Relaxed structures: HfZrInAl

In HfZrInAl, every Hf atom was replaced by V, Nb, Lu or Ta. Each began in the structure of HfZrInAl, and the atoms and the lattice relaxed within its symmetry.

HfZrInAl (P4mm), relaxed in PBEsol:
{"group": "P4mm", "cell": {"a": 3.03, "c": 8.608}, "sites": [["Al", "1b", 0.5, 0.5, 0.2262], ["Hf", "1a", 0, 0, 0.9974], ["In", "1b", 0.5, 0.5, 0.73], ["Zr", "1a", 0, 0, 0.4601]]}

HfZrInAl (P4mm), relaxed in r2SCAN+SOC:
{"group": "P4mm", "cell": {"a": 3.053, "c": 8.681}, "sites": [["Al", "1b", 0.5, 0.5, 0.2255], ["Hf", "1a", 0, 0, 0.998], ["In", "1b", 0.5, 0.5, 0.7308], ["Zr", "1a", 0, 0, 0.4595]]}

HfZrInAl (P4mm), relaxed in HSE06:
{"group": "P4mm", "cell": {"a": 3.051, "c": 8.712}, "sites": [["Al", "1b", 0.5, 0.5, 0.2265], ["Hf", "1a", 0, 0, 0.9978], ["In", "1b", 0.5, 0.5, 0.7298], ["Zr", "1a", 0, 0, 0.4597]]}

VZrInAl (P4mm), relaxed in PBEsol:
{"group": "P4mm", "cell": {"a": 2.926, "c": 8.223}, "sites": [["Al", "1b", 0.5, 0.5, 0.2067], ["In", "1b", 0.5, 0.5, 0.7495], ["V", "1a", 0, 0, 0.9981], ["Zr", "1a", 0, 0, 0.4595]]}

VZrInAl (P4mm), relaxed in r2SCAN+SOC:
{"group": "P4mm", "cell": {"a": 2.945, "c": 8.309}, "sites": [["Al", "1b", 0.5, 0.5, 0.2071], ["In", "1b", 0.5, 0.5, 0.7499], ["V", "1a", 0, 0, 0.9986], ["Zr", "1a", 0, 0, 0.4582]]}

VZrInAl (P4mm), relaxed in HSE06:
{"group": "P4mm", "cell": {"a": 2.932, "c": 8.308}, "sites": [["Al", "1b", 0.5, 0.5, 0.2065], ["In", "1b", 0.5, 0.5, 0.7504], ["V", "1a", 0, 0, 0.9983], ["Zr", "1a", 0, 0, 0.4586]]}

NbZrInAl (P4mm), relaxed in PBEsol:
{"group": "P4mm", "cell": {"a": 2.977, "c": 8.463}, "sites": [["Al", "1b", 0.5, 0.5, 0.22], ["In", "1b", 0.5, 0.5, 0.7368], ["Nb", "1a", 0, 0, 0.9972], ["Zr", "1a", 0, 0, 0.4598]]}

NbZrInAl (P4mm), relaxed in r2SCAN+SOC:
{"group": "P4mm", "cell": {"a": 3.003, "c": 8.532}, "sites": [["Al", "1b", 0.5, 0.5, 0.2199], ["In", "1b", 0.5, 0.5, 0.7373], ["Nb", "1a", 0, 0, 0.9983], ["Zr", "1a", 0, 0, 0.4583]]}

NbZrInAl (P4mm), relaxed in HSE06:
{"group": "P4mm", "cell": {"a": 2.993, "c": 8.516}, "sites": [["Al", "1b", 0.5, 0.5, 0.2193], ["In", "1b", 0.5, 0.5, 0.7378], ["Nb", "1a", 0, 0, 0.9977], ["Zr", "1a", 0, 0, 0.459]]}

LuZrInAl (P4mm), relaxed in PBEsol:
{"group": "P4mm", "cell": {"a": 3.103, "c": 8.731}, "sites": [["Al", "1b", 0.5, 0.5, 0.2357], ["In", "1b", 0.5, 0.5, 0.7217], ["Lu", "1a", 0, 0, 0.9945], ["Zr", "1a", 0, 0, 0.4619]]}

LuZrInAl (P4mm), relaxed in r2SCAN+SOC:
{"group": "P4mm", "cell": {"a": 3.144, "c": 8.73}, "sites": [["Al", "1b", 0.5, 0.5, 0.2353], ["In", "1b", 0.5, 0.5, 0.722], ["Lu", "1a", 0, 0, 0.9942], ["Zr", "1a", 0, 0, 0.4624]]}

LuZrInAl (P4mm), relaxed in HSE06:
{"group": "P4mm", "cell": {"a": 3.14, "c": 8.838}, "sites": [["Al", "1b", 0.5, 0.5, 0.2382], ["In", "1b", 0.5, 0.5, 0.7198], ["Lu", "1a", 0, 0, 0.9959], ["Zr", "1a", 0, 0, 0.4599]]}

TaZrInAl (P4mm), relaxed in PBEsol:
{"group": "P4mm", "cell": {"a": 2.97, "c": 8.481}, "sites": [["Al", "1b", 0.5, 0.5, 0.22], ["In", "1b", 0.5, 0.5, 0.7367], ["Ta", "1a", 0, 0, 0.9978], ["Zr", "1a", 0, 0, 0.4594]]}

TaZrInAl (P4mm), relaxed in r2SCAN+SOC:
{"group": "P4mm", "cell": {"a": 2.992, "c": 8.544}, "sites": [["Al", "1b", 0.5, 0.5, 0.2193], ["In", "1b", 0.5, 0.5, 0.7378], ["Ta", "1a", 0, 0, 0.9986], ["Zr", "1a", 0, 0, 0.4581]]}

TaZrInAl (P4mm), relaxed in HSE06:
{"group": "P4mm", "cell": {"a": 2.984, "c": 8.543}, "sites": [["Al", "1b", 0.5, 0.5, 0.2195], ["In", "1b", 0.5, 0.5, 0.7374], ["Ta", "1a", 0, 0, 0.9975], ["Zr", "1a", 0, 0, 0.4594]]}

LuZrInAl (P4mm), held on the lattice of HfZrInAl, relaxed in r2SCAN:
{"group": "P4mm", "cell": {"a": 3.054, "c": 8.687}, "sites": [["Al", "1b", 0.5, 0.5, 0.2343], ["In", "1b", 0.5, 0.5, 0.7231], ["Lu", "1a", 0, 0, 0.9951], ["Zr", "1a", 0, 0, 0.4613]]}

LuZrInAl (P4mm), held on the lattice of HfZrInAl, relaxed in PBEsol:
{"group": "P4mm", "cell": {"a": 3.03, "c": 8.608}, "sites": [["Al", "1b", 0.5, 0.5, 0.2345], ["In", "1b", 0.5, 0.5, 0.723], ["Lu", "1a", 0, 0, 0.9947], ["Zr", "1a", 0, 0, 0.4617]]}

LuZrInAl (P4mm), held on the lattice of HfZrInAl, relaxed in r2SCAN+SOC:
{"group": "P4mm", "cell": {"a": 3.053, "c": 8.681}, "sites": [["Al", "1b", 0.5, 0.5, 0.2341], ["In", "1b", 0.5, 0.5, 0.7233], ["Lu", "1a", 0, 0, 0.9951], ["Zr", "1a", 0, 0, 0.4613]]}

LuZrInAl (P4mm), held on the lattice of HfZrInAl, relaxed in HSE06:
{"group": "P4mm", "cell": {"a": 3.051, "c": 8.711}, "sites": [["Al", "1b", 0.5, 0.5, 0.2369], ["In", "1b", 0.5, 0.5, 0.7212], ["Lu", "1a", 0, 0, 0.995], ["Zr", "1a", 0, 0, 0.4606]]}
